Relaxed structures: Ag2Cu2Al3

Biaxial strain was applied to Ag2Cu2Al3 in the (001) plane. Positive strain is tensile. The atoms and the rest of the lattice relaxed, so that the only stress is the imposed one.

Ag2Cu2Al3 (I4mm), unstable to distortion according to a learned potential, relaxed in PBEsol (VASP):
{"group": "I4mm", "cell": {"a": 3.199, "c": 19.753}, "sites": [["Ag", "2a", 0, 0, 0.1505], ["Ag", "2a", 0, 0, 0.5627], ["Al", "2a", 0, 0, 0.2991], ["Al", "2a", 0, 0, 0.7187], ["Al", "2a", 0, 0, 0.9883], ["Cu", "2a", 0, 0, 0.424], ["Cu", "2a", 0, 0, 0.8569]]}

Ag2Cu2Al3 (I4mm), -0.5% biaxial strain in the (001) plane, relaxed in r2SCAN (VASP):
{"group": "I4mm", "cell": {"a": 3.16, "c": 20.329}, "sites": [["Ag", "2a", 0, 0, 0.1508], ["Ag", "2a", 0, 0, 0.5613], ["Al", "2a", 0, 0, 0.2999], ["Al", "2a", 0, 0, 0.7212], ["Al", "2a", 0, 0, 0.9863], ["Cu", "2a", 0, 0, 0.423], ["Cu", "2a", 0, 0, 0.8575]]}

Ag2Cu2Al3 (I4mm), -0.5% biaxial strain in the (001) plane, relaxed in PBEsol (VASP):
{"group": "I4mm", "cell": {"a": 3.183, "c": 19.889}, "sites": [["Ag", "2a", 0, 0, 0.1504], ["Ag", "2a", 0, 0, 0.5623], ["Al", "2a", 0, 0, 0.2994], ["Al", "2a", 0, 0, 0.7189], ["Al", "2a", 0, 0, 0.9879], ["Cu", "2a", 0, 0, 0.4238], ["Cu", "2a", 0, 0, 0.8572]]}

Ag2Cu2Al3 (I4mm), +0.5% biaxial strain in the (001) plane, relaxed in r2SCAN (VASP):
{"group": "I4mm", "cell": {"a": 3.192, "c": 20.052}, "sites": [["Ag", "2a", 0, 0, 0.1511], ["Ag", "2a", 0, 0, 0.5619], ["Al", "2a", 0, 0, 0.2993], ["Al", "2a", 0, 0, 0.7206], ["Al", "2a", 0, 0, 0.9869], ["Cu", "2a", 0, 0, 0.4232], ["Cu", "2a", 0, 0, 0.8569]]}

Ag2Cu2Al3 (I4mm), +0.5% biaxial strain in the (001) plane, relaxed in PBEsol (VASP):
{"group": "I4mm", "cell": {"a": 3.215, "c": 19.618}, "sites": [["Ag", "2a", 0, 0, 0.1505], ["Ag", "2a", 0, 0, 0.5631], ["Al", "2a", 0, 0, 0.2988], ["Al", "2a", 0, 0, 0.7184], ["Al", "2a", 0, 0, 0.9886], ["Cu", "2a", 0, 0, 0.4241], ["Cu", "2a", 0, 0, 0.8566]]}

Ag2Cu2Al3 (I4mm), +1% biaxial strain in the (001) plane, relaxed in r2SCAN (VASP):
{"group": "I4mm", "cell": {"a": 3.208, "c": 19.916}, "sites": [["Ag", "2a", 0, 0, 0.1512], ["Ag", "2a", 0, 0, 0.5623], ["Al", "2a", 0, 0, 0.299], ["Al", "2a", 0, 0, 0.7203], ["Al", "2a", 0, 0, 0.9872], ["Cu", "2a", 0, 0, 0.4234], ["Cu", "2a", 0, 0, 0.8566]]}

Ag2Cu2Al3 (I4mm), +1% biaxial strain in the (001) plane, relaxed in PBEsol (VASP):
{"group": "I4mm", "cell": {"a": 3.231, "c": 19.473}, "sites": [["Ag", "2a", 0, 0, 0.1505], ["Ag", "2a", 0, 0, 0.5635], ["Al", "2a", 0, 0, 0.2985], ["Al", "2a", 0, 0, 0.7181], ["Al", "2a", 0, 0, 0.9889], ["Cu", "2a", 0, 0, 0.4242], ["Cu", "2a", 0, 0, 0.8564]]}

Ag2Cu2Al3 (I4mm), +1% biaxial strain in the (001) plane, other dimensions held, relaxed in r2SCAN (VASP):
{"group": "I4mm", "cell": {"a": 3.208, "c": 20.193}, "sites": [["Ag", "2a", 0, 0, 0.1512], ["Ag", "2a", 0, 0, 0.5617], ["Al", "2a", 0, 0, 0.2995], ["Al", "2a", 0, 0, 0.7207], ["Al", "2a", 0, 0, 0.9867], ["Cu", "2a", 0, 0, 0.4232], ["Cu", "2a", 0, 0, 0.857]]}

Ag2Cu2Al3 (I4mm), +1% biaxial strain in the (001) plane, other dimensions held, relaxed in PBEsol (VASP):
{"group": "I4mm", "cell": {"a": 3.231, "c": 19.753}, "sites": [["Ag", "2a", 0, 0, 0.1505], ["Ag", "2a", 0, 0, 0.5629], ["Al", "2a", 0, 0, 0.299], ["Al", "2a", 0, 0, 0.7184], ["Al", "2a", 0, 0, 0.9884], ["Cu", "2a", 0, 0, 0.424], ["Cu", "2a", 0, 0, 0.8567]]}
